Computed properties of Ta3Ni3Ge2Si (P-6)

Ta3Ni3Ge2Si was modelled from Ti3Co3Ge2Si (P-6; itself made from TiCoGe by substitution) by replacing Ti by Ta, then replacing Co by Ni.

Structure relaxed by PBEsol in the program GPAW. Also run on that structure: r2SCAN (VASP). Relaxed separately: the machine-learned potential MACE-MPA-0.

Computing times, on virtual CPUs of a shared server
Method | k-points | One run
PBEsol (GPAW) | 6×6×9 | 3.9 min on 6 CPUs
r2SCAN (VASP) | 6×6×9 | not given
MACE-MPA-0 | n/a | under 1 s on 1 CPU
One run is the wall time to compute the 9-atom cell from scratch, at fixed geometry with those k-points, plus any analysis of its bands, orbitals and charges, which differs between methods.

The density of states is a broadened average over interpolated bands, and can be 20% or more from the value at the Fermi level itself. The properties listed below are for a state with no moment on Ni.

The crystal is hexagonal (P-6). Its primitive cell in POSCAR format:
Ta3Ni3Ge2Si
1.0
6.2036 0 0
-3.1018 5.3725 0
0 0 3.7123
Si Ta Ni Ge
1 3 3 2
Direct
0 0 0
0.2422 0.3273 0.5
0.0851 0.7578 0.5
0.6727 0.9149 0.5
0.9151 0.3256 0
0.4105 0.0849 0
0.6744 0.5895 0
0.3333 0.6667 0
0.6667 0.3333 0.5

At 0 K, MACE-MPA-0 finds no imaginary vibration in a supercell of 72 atoms.

Property | Method and value
Formation energy (eV/atom) | PBEsol gives −0.501, MACE-MPA-0 gives −0.448
Volume per atom (Å³) | PBEsol gives 13.75, MACE-MPA-0 gives 14.03
Bulk modulus (GPa) | MACE-MPA-0 gives 196
Density of states at E_F (states/eV per atom) | PBEsol gives 0.85, r2SCAN gives 0.73

It has no band gap in PBEsol, and the states at the Fermi level are mainly Ta d and Ni d.